ScTaCO (P-6m2)

The starting structure is that of ScTaN2 (P6_3/mmc), with N replaced by equal parts of C and O in one ordered arrangement.

Method
VASP relaxed the cell in PBEsol, with PBE PAW potentials (C, O, Sc_sv, Ta_pv), a 520 eV cutoff, Gaussian smearing of 0.1 eV. A copy was also relaxed with the machine-learned potential MACE-MPA-0.

Computing times, on virtual CPUs of a shared server
Method | k-points | One run
PBEsol (VASP) | 14×14×4 | 6 min on 1 CPU
TPSS (VASP) | 14×14×4 | 5.9 min on 4 CPUs
MACE-MPA-0 | n/a | under 1 s on 1 CPU
One run is the wall time to compute the 8-atom cell from scratch, at fixed geometry with those k-points, plus any analysis of its bands, orbitals and charges, which differs between methods.

The density of states is a broadened average over interpolated bands, and can be 20% or more from the value at the Fermi level itself. The formation energy's elemental references include diamond-cubic C.

Structure
data_ScTaCO
_symmetry_space_group_name_H-M 'P-6m2'
_symmetry_Int_Tables_number 187
_cell_length_a 3.117
_cell_length_b 3.117
_cell_length_c 10.759
_cell_angle_alpha 90
_cell_angle_beta 90
_cell_angle_gamma 120
loop_
_atom_site_label
_atom_site_fract_x
_atom_site_fract_y
_atom_site_fract_z
C1 0.6667 0.3333 0.1225
O1 0.3333 0.6667 0.3826
Sc1 0 0 0.2315
Ta1 0.6667 0.3333 0.5
Ta2 0.3333 0.6667 0

Properties
Formation energy (eV/atom): PBEsol gives −1.571, MACE-MPA-0 gives −1.571
Volume per atom (Å³): PBEsol gives 11.32, MACE-MPA-0 gives 11.30
Bulk modulus (GPa): MACE-MPA-0 gives 258
Density of states at E_F (states/eV per atom): PBEsol gives 0.15

It has no band gap in PBEsol, and the states at the Fermi level are mainly Ta d and Sc d. All-electron PW91 in the program Elk has no result, as it failed a test of convergence.

Stability
At 0 K, MACE-MPA-0 finds no imaginary vibration in a supercell of 32 atoms.